Cr2Sn2O7 (I41/amd)

The starting structure is that of Bi2Sn2O7 (Fd-3m), with Bi replaced by Cr.

VASP relaxed the atoms and the lattice in PBE+U, with PBE PAW potentials (O, Cr_pv, Sn_d), a 520 eV cutoff, Gaussian smearing of 0.05 eV, U = 3.7 eV on Cr d and 4×4×4 k-points along the computed cell's own vectors. r2SCAN was run once at that geometry, with no U, from the same starting spins. Its potential for Cr has the 3p shell in the core. The spins are collinear and spin–orbit coupling is left out, so no moment has an orbital part. An atom's moment is the part within a sphere round it, so the atoms' moments needn't add up to the cell's. In a test, such moments on V to Ni lay typically 0.2 to 0.4 μB from measured ordered moments. In a test, a search of spin orders like the one below ended with antiparallel spins for three in four known antiferromagnets, and with parallel ones for seven in eight ferromagnets.

Computing times, on virtual CPUs of a shared Intel Xeon server
Method | k-points | Work | Runs | Total CPU time
PBE+U (VASP) | 4×4×4 | 1 cell of 22 atoms, relaxed | 7 | 2.2 h
r2SCAN (VASP) | 4×4×4 | 1 cell of 22 atoms, fixed geometry | 1 | 37 min
A total includes any relaxation, mostly from another method's geometry, and further runs for band edges, spin states, other properties or references, whose cells and meshes can differ.

A machine-learned potential finds that the relaxed structure, once disturbed, distorts and gains about 113 meV per atom or more. The PBE+U formation energy is against the pure elements, each relaxed by the same method but with no U on Cr. It includes the fitted corrections of Wang et al. (2021) that the Materials Project uses: −0.687 eV for each O and −1.999 eV for each Cr. In a test on known compounds, such values lay typically 0.05 eV per atom from measured enthalpies, and over 0.18 in one case of ten. It doesn't show whether the crystal is stable against other compounds.

The crystal is tetragonal (I41/amd). Its 22-atom cell in fractional coordinates:
a, b, c = 7.153, 7.156, 7.156 Å; α, β, γ = 59.97°, 60.01°, 60.01°
O 0.5 0.5 0.5
O 0.75 0.75 0.75
O 0.483 0.017 0.483
O 0.233 0.767 0.233
O 0.483 0.483 0.017
O 0.0413 0.4587 0.4587
O 0.4587 0.0413 0.0413
O 0.017 0.017 0.483
O 0.017 0.483 0.017
O 0.7913 0.2087 0.2087
O 0.2087 0.7913 0.7913
O 0.767 0.233 0.767
O 0.233 0.233 0.767
O 0.767 0.767 0.233
Cr 0.625 0.625 0.125
Cr 0.625 0.125 0.625
Cr 0.125 0.625 0.625
Cr 0.625 0.625 0.625
Sn 0.125 0.125 0.625
Sn 0.125 0.625 0.125
Sn 0.625 0.125 0.125
Sn 0.125 0.125 0.125

Spin moments in μB, in the same order of atoms:
PBE+U: 0.00 0.00 0.00 0.00 0.00 −0.04 0.04 0.00 0.00 0.04 −0.04 0.00 0.00 0.00 3.10 3.10 −3.10 −3.10 −0.01 −0.01 0.01 0.01
r2SCAN: 0.00 0.00 0.00 0.00 0.00 −0.05 0.05 0.00 0.00 0.05 −0.05 0.00 0.00 0.00 3.04 3.04 −3.04 −3.04 −0.01 −0.01 0.01 0.01

Property | Method and value
Net spin moment of the 22-atom cell | PBE+U gives 0.00 μB, r2SCAN gives 0.00 μB
Formation energy | PBE+U gives −1.834 eV/atom
Volume | PBE+U gives 11.77 Å³ per atom

In PBE+U the state given has antiparallel spins that cancel, and a gap at the computed k-points. Its spins started with sizes of 4 μB on Cr. The crystal was first relaxed from a start with parallel spins, and two other patterns of signs were then tried at that geometry. The lower lay 200 meV per atom of Cr below the first state, so it was relaxed in its turn and is the one given. The first had parallel spins, with a net moment of 12.00 μB for this cell. An order that wasn't tried may lie lower. The relaxation kept the symmetry of the atoms and their starting spins. Any distortions of under 0.02 Å were then averaged out. The crystal started in the space group Fd-3m and ended in I41/amd. That change may belong to this one state at 0 K, and need not be seen in a sample.